Relaxed structures: Ge2Sn2STe3

In Ge2Sn2STe3, every Sn atom was replaced by Mg, Zn, Cd or Hg. Each began in the structure of Ge2Sn2STe3, and the atoms and the lattice relaxed within its symmetry.

Ge2Sn2STe3 (P4/mmm), unstable to distortion according to a learned potential, relaxed in vdW-DF2 (VASP):
{"group": "P4/mmm", "cell": {"a": 4.485, "c": 12.775}, "sites": [["Ge", "2g", 0, 0, 0.2685], ["S", "1b", 0, 0, 0.5], ["Sn", "1c", 0.5, 0.5, 0], ["Sn", "1d", 0.5, 0.5, 0.5], ["Te", "1a", 0, 0, 0], ["Te", "2h", 0.5, 0.5, 0.2523]]}

Ge2Mg2STe3 (P4/mmm), unstable to distortion according to a learned potential, relaxed in PBEsol (VASP):
{"group": "P4/mmm", "cell": {"a": 4.1, "c": 11.445}, "sites": [["Ge", "2g", 0, 0, 0.2699], ["Mg", "1c", 0.5, 0.5, 0], ["Mg", "1d", 0.5, 0.5, 0.5], ["S", "1b", 0, 0, 0.5], ["Te", "1a", 0, 0, 0], ["Te", "2h", 0.5, 0.5, 0.2559]]}

Ge2Mg2STe3 (P4/mmm), unstable to distortion according to a learned potential, relaxed in vdW-DF2 (VASP):
{"group": "P4/mmm", "cell": {"a": 4.312, "c": 12.003}, "sites": [["Ge", "2g", 0, 0, 0.2734], ["Mg", "1c", 0.5, 0.5, 0], ["Mg", "1d", 0.5, 0.5, 0.5], ["S", "1b", 0, 0, 0.5], ["Te", "1a", 0, 0, 0], ["Te", "2h", 0.5, 0.5, 0.2605]]}

Ge2Zn2STe3 (P4/mmm), unstable to distortion according to a learned potential, relaxed in PBEsol (VASP):
{"group": "P4/mmm", "cell": {"a": 4.037, "c": 11.139}, "sites": [["Ge", "2g", 0, 0, 0.274], ["S", "1b", 0, 0, 0.5], ["Te", "1a", 0, 0, 0], ["Te", "2h", 0.5, 0.5, 0.2615], ["Zn", "1c", 0.5, 0.5, 0], ["Zn", "1d", 0.5, 0.5, 0.5]]}

Ge2Zn2STe3 (P4/mmm), unstable to distortion according to a learned potential, relaxed in vdW-DF2 (VASP):
{"group": "P4/mmm", "cell": {"a": 4.332, "c": 12.017}, "sites": [["Ge", "2g", 0, 0, 0.288], ["S", "1b", 0, 0, 0.5], ["Te", "1a", 0, 0, 0], ["Te", "2h", 0.5, 0.5, 0.2745], ["Zn", "1c", 0.5, 0.5, 0], ["Zn", "1d", 0.5, 0.5, 0.5]]}

Ge2Cd2STe3 (P4/mmm), unstable to distortion according to a learned potential, relaxed in PBEsol (VASP):
{"group": "P4/mmm", "cell": {"a": 4.142, "c": 11.583}, "sites": [["Cd", "1c", 0.5, 0.5, 0], ["Cd", "1d", 0.5, 0.5, 0.5], ["Ge", "2g", 0, 0, 0.2751], ["S", "1b", 0, 0, 0.5], ["Te", "1a", 0, 0, 0], ["Te", "2h", 0.5, 0.5, 0.2582]]}

Ge2Cd2STe3 (P4/mmm), unstable to distortion according to a learned potential, relaxed in vdW-DF2 (VASP):
{"group": "P4/mmm", "cell": {"a": 4.409, "c": 12.37}, "sites": [["Cd", "1c", 0.5, 0.5, 0], ["Cd", "1d", 0.5, 0.5, 0.5], ["Ge", "2g", 0, 0, 0.2853], ["S", "1b", 0, 0, 0.5], ["Te", "1a", 0, 0, 0], ["Te", "2h", 0.5, 0.5, 0.2646]]}

Ge2Hg2STe3 (P4/mmm), unstable to distortion according to a learned potential, relaxed in PBEsol (VASP):
{"group": "P4/mmm", "cell": {"a": 4.164, "c": 11.64}, "sites": [["Ge", "2g", 0, 0, 0.2828], ["Hg", "1c", 0.5, 0.5, 0], ["Hg", "1d", 0.5, 0.5, 0.5], ["S", "1b", 0, 0, 0.5], ["Te", "1a", 0, 0, 0], ["Te", "2h", 0.5, 0.5, 0.2617]]}

Ge2Hg2STe3 (P4/mmm), unstable to distortion according to a learned potential, relaxed in vdW-DF2 (VASP):
{"group": "P4/mmm", "cell": {"a": 4.485, "c": 12.557}, "sites": [["Ge", "2g", 0, 0, 0.299], ["Hg", "1c", 0.5, 0.5, 0], ["Hg", "1d", 0.5, 0.5, 0.5], ["S", "1b", 0, 0, 0.5], ["Te", "1a", 0, 0, 0], ["Te", "2h", 0.5, 0.5, 0.2724]]}

Ge2Hg2STe3 (P4/mmm), held on the lattice of Ge2Sn2STe3, relaxed in r2SCAN (VASP):
{"group": "P4/mmm", "cell": {"a": 4.269, "c": 12.189}, "sites": [["Ge", "2g", 0, 0, 0.299], ["Hg", "1c", 0.5, 0.5, 0], ["Hg", "1d", 0.5, 0.5, 0.5], ["S", "1b", 0, 0, 0.5], ["Te", "1a", 0, 0, 0], ["Te", "2h", 0.5, 0.5, 0.2727]]}

Ge2Hg2STe3 (P4/mmm), held on the lattice of Ge2Sn2STe3, relaxed in PBEsol (VASP):
{"group": "P4/mmm", "cell": {"a": 4.221, "c": 12.045}, "sites": [["Ge", "2g", 0, 0, 0.2929], ["Hg", "1c", 0.5, 0.5, 0], ["Hg", "1d", 0.5, 0.5, 0.5], ["S", "1b", 0, 0, 0.5], ["Te", "1a", 0, 0, 0], ["Te", "2h", 0.5, 0.5, 0.2679]]}

Ge2Hg2STe3 (P4/mmm), held on the lattice of Ge2Sn2STe3, relaxed in vdW-DF2 (VASP):
{"group": "P4/mmm", "cell": {"a": 4.476, "c": 12.815}, "sites": [["Ge", "2g", 0, 0, 0.3035], ["Hg", "1c", 0.5, 0.5, 0], ["Hg", "1d", 0.5, 0.5, 0.5], ["S", "1b", 0, 0, 0.5], ["Te", "1a", 0, 0, 0], ["Te", "2h", 0.5, 0.5, 0.2756]]}
